Computed properties of CrFeAs2 (P-3m1)

CrFeAs2 was derived from CrFeSb2 (P-3m1; itself made from MnSb by substitution) by replacing Sb by As.

The geometry is from PBEsol (GPAW, 550 eV cutoff) under symmetry constraints. Values from the machine-learned potential MACE-MPA-0 follow a separate relaxation.

Computing times, on virtual CPUs of a shared server
Method | k-points | One run
PBEsol (GPAW) | 12×12×8 | 98 s on 8 CPUs
MACE-MPA-0 | n/a | under 1 s on 1 CPU
One run is the wall time to compute the 4-atom cell from scratch, at fixed geometry with those k-points, plus any analysis of its bands, orbitals and charges, which differs between methods.

A machine-learned potential finds that this structure, once disturbed, distorts and gains at least 20 meV per atom. The density of states is a broadened average over interpolated bands, and can be 20% or more from the value at the Fermi level itself. The Fermi velocity is from interpolated bands, which at times puts it 10 to 20% too low. The spins were started parallel, and another order may lie lower. A review of the runs doubts the spin moment per atom, density of states, mean Fermi velocity and formation energy from LDA (CP2K), as the run may have ended in a false, metastable or unconverged electronic or spin state.

The crystal is trigonal (P-3m1). Its primitive cell in extended XYZ format, in Å:
4
Lattice="3.5916 0 0 -1.7958 3.1104 0 0 0 5.1522" pbc="T T T"
Cr 0 0 2.576
Fe 0 0 0
As 1.796 1.037 3.979
As 0 2.074 1.173

At 0 K, MACE-MPA-0 finds it unstable, with imaginary vibration in a supercell of 32 atoms (down to 129i cm⁻¹).

Property | Method and value
Formation energy (eV/atom) | MACE-MPA-0 gives −0.124
Spin moment per atom (μB) | PBEsol gives 0.62
Volume per atom (Å³) | PBEsol gives 14.39, MACE-MPA-0 gives 15.07
Bulk modulus (GPa) | MACE-MPA-0 gives 89
Density of states at E_F (states/eV per atom) | PBEsol gives 0.61
Mean Fermi velocity (10⁵ m/s) | PBEsol gives 3.5

It has no band gap in PBEsol, and the states at the Fermi level are mainly Fe d and Cr d. Local-orbital LDA in the program CP2K disagrees on the density of states at E_F, giving 1.60 states/eV per atom.

A sample of this composition has been made, with a cell that fits Pnma (Selte et al., 1979).